Relaxed structures: HfMoSe3Te

In HfMoSe3Te, every Hf atom was replaced by Zr, Nb or Sn. Each began in the structure of HfMoSe3Te, and the atoms and the lattice relaxed within its symmetry.

ZrMoSe3Te (P3m1), relaxed in rev-vdW-DF2 (VASP):
{"group": "P3m1", "cell": {"a": 3.48, "c": 13.473}, "sites": [["Mo", "1a", 0, 0, 0.2564], ["Se", "1a", 0, 0, 0.6064], ["Se", "1c", "2/3", "1/3", 0.1361], ["Se", "1c", "2/3", "1/3", 0.3765], ["Te", "1a", 0, 0, 0.8919], ["Zr", "1c", "2/3", "1/3", 0.7327]]}

ZrMoSe3Te (P3m1), relaxed in optB88-vdW (CP2K):
{"group": "P3m1", "cell": {"a": 3.552, "c": 13.619}, "sites": [["Mo", "1a", 0, 0, 0.2565], ["Se", "1a", 0, 0, 0.61], ["Se", "1c", "2/3", "1/3", 0.1377], ["Se", "1c", "2/3", "1/3", 0.3752], ["Te", "1a", 0, 0, 0.8875], ["Zr", "1c", "2/3", "1/3", 0.733]]}

NbMoSe3Te (P3m1), relaxed in r2SCAN+rVV10 (VASP):
{"group": "P3m1", "cell": {"a": 3.438, "c": 13.322}, "sites": [["Mo", "1a", 0, 0, 0.2564], ["Nb", "1c", "2/3", "1/3", 0.7358], ["Se", "1a", 0, 0, 0.6131], ["Se", "1c", "2/3", "1/3", 0.1349], ["Se", "1c", "2/3", "1/3", 0.3778], ["Te", "1a", 0, 0, 0.8821]]}

NbMoSe3Te (P3m1), relaxed in rev-vdW-DF2 (VASP):
{"group": "P3m1", "cell": {"a": 3.424, "c": 13.232}, "sites": [["Mo", "1a", 0, 0, 0.2562], ["Nb", "1c", "2/3", "1/3", 0.7361], ["Se", "1a", 0, 0, 0.6107], ["Se", "1c", "2/3", "1/3", 0.1324], ["Se", "1c", "2/3", "1/3", 0.3797], ["Te", "1a", 0, 0, 0.8849]]}

NbMoSe3Te (P3m1), relaxed in optB88-vdW (CP2K):
{"group": "P3m1", "cell": {"a": 3.481, "c": 13.476}, "sites": [["Mo", "1a", 0, 0, 0.2568], ["Nb", "1c", "2/3", "1/3", 0.7352], ["Se", "1a", 0, 0, 0.6129], ["Se", "1c", "2/3", "1/3", 0.1352], ["Se", "1c", "2/3", "1/3", 0.3781], ["Te", "1a", 0, 0, 0.8817]]}

SnMoSe3Te (P3m1), unstable to distortion according to a learned potential, relaxed in r2SCAN+rVV10 (VASP):
{"group": "P3m1", "cell": {"a": 3.377, "c": 15.22}, "sites": [["Mo", "1a", 0, 0, 0.263], ["Se", "1a", 0, 0, 0.5821], ["Se", "1c", "2/3", "1/3", 0.1553], ["Se", "1c", "2/3", "1/3", 0.3704], ["Sn", "1c", "2/3", "1/3", 0.7049], ["Te", "1a", 0, 0, 0.9244]]}

SnMoSe3Te (P3m1), unstable to distortion according to a learned potential, relaxed in rev-vdW-DF2 (VASP):
{"group": "P3m1", "cell": {"a": 3.374, "c": 14.95}, "sites": [["Mo", "1a", 0, 0, 0.2614], ["Se", "1a", 0, 0, 0.5812], ["Se", "1c", "2/3", "1/3", 0.1508], ["Se", "1c", "2/3", "1/3", 0.3719], ["Sn", "1c", "2/3", "1/3", 0.7113], ["Te", "1a", 0, 0, 0.9234]]}

SnMoSe3Te (P3m1), unstable to distortion according to a learned potential, relaxed in optB88-vdW (CP2K):
{"group": "P3m1", "cell": {"a": 3.451, "c": 15.225}, "sites": [["Mo", "1a", 0, 0, 0.2619], ["Se", "1a", 0, 0, 0.5814], ["Se", "1c", "2/3", "1/3", 0.1538], ["Se", "1c", "2/3", "1/3", 0.3698], ["Sn", "1c", "2/3", "1/3", 0.7073], ["Te", "1a", 0, 0, 0.9258]]}
